Relaxed structures: Ba2NbTiO6

In Ba2NbTiO6, one Ba atom in 6 was replaced by K, Y or Cs. All runs used one cell of 30 atoms, in which the atoms and the lattice relaxed.

K substituting for Ba in Ba2NbTiO6 (P4/mmm), 1 in 6, relaxed in PBE (VASP):
30
Lattice="-4.0798 -4.0798 0 -0.0011 0.0011 -8.1309 8.1649 -4.0852 0.0016" pbc="T T T"
O 4.044 -6.065 -7.857
O -2.094 -4.077 -7.856
O 6.063 -4.047 -7.857
O -0.005 -1.989 -7.856
O -0.024 -6.06 -7.836
Ti 4.169 -4.172 -7.818
Ti 0.046 -4.129 -7.829
O 1.977 -4.059 -7.836
Ti 0.072 -0.075 -7.821
Ba 2.068 -6.151 -5.884
K -2.028 -2.055 -5.874
Ba 2.035 -2.038 -5.882
O 0.009 -4.092 -5.796
O 4.067 -4.07 -5.803
O 0.001 -0.004 -5.798
O 4.069 -6.123 -3.768
O -2.039 -4.092 -3.766
Nb -0.018 -4.065 -3.795
O 2.042 -4.082 -3.782
Nb 4.094 -4.096 -3.788
O 6.12 -4.072 -3.768
Nb 8.162 -4.085 -3.803
O 0.009 -2.043 -3.766
O 4.079 -2.045 -3.782
O -0.004 -4.079 -1.756
O 4.08 -4.083 -1.759
O 8.161 -4.084 -1.757
Ba 2.047 -6.129 -1.673
Ba -2.03 -2.053 -1.657
Ba 2.055 -2.058 -1.673

Y substituting for Ba in Ba2NbTiO6 (P4/mmm), 1 in 6, relaxed in PBE (VASP):
{"group": "Cmm2", "cell": {"a": 5.765, "b": 17.268, "c": 8.152}, "sites": [["Ba", "2b", 0, 0.5, 0.7785], ["Ba", "4e", 0, 0.1662, 0.2823], ["Ba", "4e", 0, 0.1668, 0.7945], ["Nb", "2a", 0, 0, 0.5337], ["Nb", "4e", 0, 0.3347, 0.5358], ["O", "2a", 0, 0, 0.2868], ["O", "2a", 0, 0, 0.7907], ["O", "4c", 0.25, 0.25, 0.0385], ["O", "4c", 0.25, 0.25, 0.5364], ["O", "4e", 0, 0.3342, 0.7892], ["O", "4e", 0, 0.3369, 0.2867], ["O", "8f", 0.2384, 0.4213, 0.049], ["O", "8f", 0.2496, 0.0829, 0.5361], ["Ti", "2a", 0, 0, 0.0381], ["Ti", "4e", 0, 0.3309, 0.0391], ["Y", "2b", 0, 0.5, 0.2069]]}

Cs substituting for Ba in Ba2NbTiO6 (P4/mmm), 1 in 6, relaxed in PBE (VASP):
30
Lattice="-4.1113 -4.1113 0 0.0053 -0.0053 -8.16 8.2293 -4.118 -0.0079" pbc="T T T"
Ti 4.014 -8.132 -7.9
O 4.094 -6.249 -7.935
O -1.958 -4.19 -7.923
O 2.136 -4.152 -7.868
O 6.242 -4.101 -7.935
Ti -0.082 -4.036 -7.873
Ti 4.03 -4.037 -7.874
O 0.072 -2.16 -7.923
O 4.145 -2.143 -7.868
Ba 2.059 -6.177 -5.895
Cs 6.161 -6.167 -5.878
Ba 2.021 -2.028 -5.903
O 4.107 -8.224 -5.799
O 0.048 -4.166 -5.814
O 4.066 -4.073 -5.804
Nb -0.001 -4.117 -3.793
O 2.053 -4.119 -3.787
Nb 4.117 -4.123 -3.794
Nb 8.227 -4.122 -3.808
O 4.113 -2.06 -3.787
O 4.077 -6.168 -3.737
O -2.052 -4.152 -3.741
O 6.161 -4.084 -3.737
O 0.035 -2.066 -3.741
O 0.021 -4.139 -1.765
O 4.097 -4.104 -1.757
Ba 2.036 -6.153 -1.697
Ba 6.156 -6.163 -1.682
Ba 2.043 -2.05 -1.694
O 0.004 -0.011 -1.748
